Relaxed structures: Y3CoAl3Sn2

One point defect at a time was put into Y3CoAl3Sn2: Al vacancy; Co-on-Y antisite. The perfect cell has 27 atoms. Its lattice was held, and the atoms relaxed.

Y3CoAl3Sn2 (P31m), relaxed in PBEsol:
{"group": "P31m", "cell": {"a": 7.146, "c": 4.226}, "sites": [["Al", "3c", 0, 0.7819, 0.5002], ["Co", "1a", 0, 0, 0.9999], ["Sn", "2b", "1/3", "2/3", 0.4998], ["Y", "3c", 0, 0.3851, 0]]}

A neutral Al vacancy in Y3CoAl3Sn2 (P31m), 27-atom cell, relaxed in PBEsol:
26
Lattice="7.1463 0 4.2264 -3.5731 6.1888 4.2264 -3.5731 -6.1888 4.2264" pbc="T T T"
Co 0.166 0 0.103
Al -1.522 0 2.122
Al 0.803 -1.377 2.154
Al 0.803 1.377 2.154
Y -1.406 -2.401 4.244
Co -0.022 0 4.228
Y 2.745 0 4.229
Y -1.406 2.401 4.244
Sn -3.627 -2.052 6.336
Sn 3.567 -2.092 6.324
Al 0.764 -1.363 6.312
Al -1.573 0 6.328
Al 0.764 1.363 6.312
Sn -3.627 2.052 6.336
Sn 3.567 2.092 6.324
Sn 0.013 -4.125 6.357
Sn 0.013 4.125 6.357
Y 2.209 -3.872 8.441
Y -1.387 -2.32 8.444
Co 0.132 0 8.355
Y 2.744 0 8.422
Y -1.387 2.32 8.444
Y 2.209 3.872 8.441
Y -4.382 0 8.485
Al 0.7 -1.293 10.554
Al 0.7 1.293 10.554

A neutral Co-on-Y antisite in Y3CoAl3Sn2 (P31m), 27-atom cell, spin-polarized, relaxed in PBEsol:
27
Lattice="7.1463 0 4.2264 -3.5731 6.1888 4.2264 -3.5731 -6.1888 4.2264" pbc="T T T"
Al 0.834 -1.35 2.073
Al 0.834 1.35 2.073
Al -1.516 0 2.164
Co 0.07 0 4.209
Y -1.366 -2.404 4.285
Y 2.832 0 4.261
Co 7.025 0 4.275
Y -1.366 2.404 4.285
Sn 0.018 -4.218 6.255
Al 0.823 -1.362 6.342
Al -1.484 0 6.341
Al 0.823 1.362 6.342
Sn 0.018 4.218 6.255
Sn 3.597 -2.075 6.382
Sn 3.597 2.075 6.382
Sn -3.584 -1.941 6.473
Sn -3.584 1.941 6.473
Co -5.027 0 7.952
Y -1.319 -2.394 8.436
Y -1.319 2.394 8.436
Y 2.178 -3.769 8.484
Co 0.049 0 8.468
Y 2.769 0 8.487
Y 2.178 3.769 8.484
Al 0.799 -1.339 10.6
Al -1.532 0 10.575
Al 0.799 1.339 10.6
